Relaxed structures: Ti3Co2NiSi3

In Ti3Co2NiSi3, every Ni atom was replaced by Ru, Pd or Pt. Each began in the structure of Ti3Co2NiSi3, and the atoms and the lattice relaxed within its symmetry.

Ti3Co2RuSi3 (Cm), unstable to distortion according to a learned potential, relaxed in PBEsol (VASP):
{"group": "Cm", "cell": {"a": 12.942, "b": 3.875, "c": 5.83, "beta": 115.19}, "sites": [["Co", "2a", 0.0008, 0, 0.0058], ["Co", "2a", 0.1664, 0.5, 0.6682], ["Ru", "2a", 0.3335, 0, 0.3261], ["Si", "2a", 0.1653, 0, 0.9023], ["Si", "2a", 0.3264, 0.5, 0.0508], ["Si", "2a", 0.3374, 0.5, 0.6052], ["Ti", "2a", 0.0053, 0.5, 0.7634], ["Ti", "2a", 0.1738, 0, 0.4284], ["Ti", "2a", 0.4912, 0, 0.2497]]}

Ti3Co2PdSi3 (Cm), relaxed in PBEsol (VASP):
{"group": "Cm", "cell": {"a": 12.951, "b": 3.839, "c": 5.286, "beta": 99.83}, "sites": [["Co", "2a", 0.3021, 0, 0.3475], ["Co", "2a", 0.4993, 0.5, 0.0126], ["Pd", "2a", 0.1993, 0.5, 0.6212], ["Si", "2a", 0.1224, 0, 0.3796], ["Si", "2a", 0.1732, 0, 0.9285], ["Si", "2a", 0.3864, 0.5, 0.5871], ["Ti", "2a", 0.0169, 0.5, 0.765], ["Ti", "2a", 0.32, 0.5, 0.0736], ["Ti", "2a", 0.4804, 0, 0.2848]]}

Ti3Co2PtSi3 (Cm), relaxed in PBEsol (VASP):
{"group": "Cm", "cell": {"a": 12.995, "b": 3.837, "c": 5.301, "beta": 100.2}, "sites": [["Co", "2a", 0.3021, 0, 0.3439], ["Co", "2a", 0.4998, 0.5, 0.0156], ["Pt", "2a", 0.196, 0.5, 0.6249], ["Si", "2a", 0.1266, 0, 0.3675], ["Si", "2a", 0.1738, 0, 0.9218], ["Si", "2a", 0.3844, 0.5, 0.5881], ["Ti", "2a", 0.0139, 0.5, 0.7723], ["Ti", "2a", 0.3218, 0.5, 0.0725], ["Ti", "2a", 0.4815, 0, 0.2934]]}
